Relaxed structures: TiCoNi2

Biaxial strain was applied to TiCoNi2 in the (001) plane. Positive strain is tensile. The atoms and the rest of the lattice relaxed, so that the only stress is the imposed one.

TiCoNi2 (P4/mmm), spin-polarized, relaxed in PBEsol (VASP):
{"group": "P4/mmm", "cell": {"a": 3.502, "c": 3.636}, "sites": [["Co", "1c", 0.5, 0.5, 0], ["Ni", "2e", 0, 0.5, 0.5], ["Ti", "1a", 0, 0, 0]]}

TiCoNi2 (P4/mmm), spin-polarized, relaxed in WC (Quantum ESPRESSO):
{"group": "P4/mmm", "cell": {"a": 3.51, "c": 3.638}, "sites": [["Co", "1c", 0.5, 0.5, 0], ["Ni", "2e", 0, 0.5, 0.5], ["Ti", "1a", 0, 0, 0]]}

TiCoNi2 (P4/mmm), spin-polarized, relaxed in LAK (VASP) (doubtful):
{"group": "P4/mmm", "cell": {"a": 3.594, "c": 3.744}, "sites": [["Co", "1c", 0.5, 0.5, 0], ["Ni", "2e", 0, 0.5, 0.5], ["Ti", "1a", 0, 0, 0]]}

TiCoNi2 (P4/mmm), -2% biaxial strain in the (001) plane, spin-polarized, relaxed in PBEsol (VASP):
{"group": "P4/mmm", "cell": {"a": 3.432, "c": 3.706}, "sites": [["Co", "1c", 0.5, 0.5, 0], ["Ni", "2e", 0, 0.5, 0.5], ["Ti", "1a", 0, 0, 0]]}

TiCoNi2 (P4/mmm), -1% biaxial strain in the (001) plane, spin-polarized, relaxed in PBEsol (VASP):
{"group": "P4/mmm", "cell": {"a": 3.467, "c": 3.672}, "sites": [["Co", "1c", 0.5, 0.5, 0], ["Ni", "2e", 0, 0.5, 0.5], ["Ti", "1a", 0, 0, 0]]}

TiCoNi2 (P4/mmm), +1% biaxial strain in the (001) plane, spin-polarized, relaxed in PBEsol (VASP):
{"group": "P4/mmm", "cell": {"a": 3.537, "c": 3.599}, "sites": [["Co", "1c", 0.5, 0.5, 0], ["Ni", "2e", 0, 0.5, 0.5], ["Ti", "1a", 0, 0, 0]]}

TiCoNi2 (P4/mmm), +2% biaxial strain in the (001) plane, spin-polarized, relaxed in PBEsol (VASP):
{"group": "P4/mmm", "cell": {"a": 3.572, "c": 3.561}, "sites": [["Co", "1c", 0.5, 0.5, 0], ["Ni", "2e", 0, 0.5, 0.5], ["Ti", "1a", 0, 0, 0]]}

TiCoNi2 (P4/mmm), +2% biaxial strain in the (001) plane, spin-polarized, relaxed in WC (Quantum ESPRESSO):
{"group": "P4/mmm", "cell": {"a": 3.58, "c": 3.564}, "sites": [["Co", "1c", 0.5, 0.5, 0], ["Ni", "2e", 0, 0.5, 0.5], ["Ti", "1a", 0, 0, 0]]}

TiCoNi2 (P4/mmm), +2% biaxial strain in the (001) plane, spin-polarized, relaxed in LAK (VASP) (doubtful):
{"group": "P4/mmm", "cell": {"a": 3.666, "c": 3.68}, "sites": [["Co", "1c", 0.5, 0.5, 0], ["Ni", "2e", 0, 0.5, 0.5], ["Ti", "1a", 0, 0, 0]]}

TiCoNi2 (P4/mmm), +2% biaxial strain in the (001) plane, spin-polarized, relaxed in mBEEF (VASP):
{"group": "P4/mmm", "cell": {"a": 3.584, "c": 3.59}, "sites": [["Co", "1c", 0.5, 0.5, 0], ["Ni", "2e", 0, 0.5, 0.5], ["Ti", "1a", 0, 0, 0]]}

TiCoNi2 (P4/mmm), +2% biaxial strain in the (001) plane, other dimensions held, spin-polarized, relaxed in PBEsol (VASP):
{"group": "P4/mmm", "cell": {"a": 3.572, "c": 3.636}, "sites": [["Co", "1c", 0.5, 0.5, 0], ["Ni", "2e", 0, 0.5, 0.5], ["Ti", "1a", 0, 0, 0]]}
